Computed properties of VMoO5 (Pmc21)

This crystal was derived from TiMoO5 (Pmc21; itself made from Ta2O5 by substitution) by replacing Ti by V.

r2SCAN: meta-GGA DFT (VASP), gave the structure
PET-OMAD-S: machine-learned potential, relaxed for itself

Computing times, on virtual CPUs of a shared server
Method | k-points | One run
r2SCAN (VASP) | 10×3×6 | not given
rSCAN (GPAW) | 10×3×6 | 11 min on 8 CPUs
PET-OMAD-S | n/a | under 1 s on 1 CPU
One run is the wall time to compute the 14-atom cell from scratch, at fixed geometry with those k-points, plus any analysis of its bands, orbitals and charges, which differs between methods.

A machine-learned potential finds that this structure, once disturbed, distorts and gains at least 34 meV per atom. The density of states is a broadened average over interpolated bands, and can be 20% or more from the value at the Fermi level itself.

The crystal is orthorhombic (Pmc21). Its primitive cell in POSCAR format:
VMoO5
1.0
3.3725 0 0
0 12.0133 0
0 0 5.1896
O V Mo
10 2 2
Direct
0 0.1292 0.7943
0 0.3713 0.2384
0 0.8708 0.2943
0 0.6287 0.7384
0.5 0.9642 0.8607
0.5 0.5279 0.1183
0.5 0.0358 0.3607
0.5 0.4721 0.6183
0.5 0.2543 0.5026
0.5 0.7457 0.0026
0.5 0.3985 0.3486
0.5 0.6015 0.8486
0.5 0.1182 0.6371
0.5 0.8818 0.1371

Property | Method and value
Formation energy (eV/atom) | r2SCAN gives −2.231
Volume per atom (Å³) | r2SCAN gives 15.02, PET-OMAD-S gives 14.75
Bulk modulus (GPa) | PET-OMAD-S gives 32
Density of states within 0.4 eV of E_F (states/eV per atom) | r2SCAN gives 0.33

It has no band gap in r2SCAN, and the states at the Fermi level are mainly V d and Mo d. Local-orbital PW91 in the program SIESTA has no result, as its relaxation didn't settle in 14 steps. TPSS in the program VASP has no result, as its relaxation didn't settle in 14 steps.

At 0 K, PET-OMAD-S finds no imaginary vibration in a supercell of 56 atoms.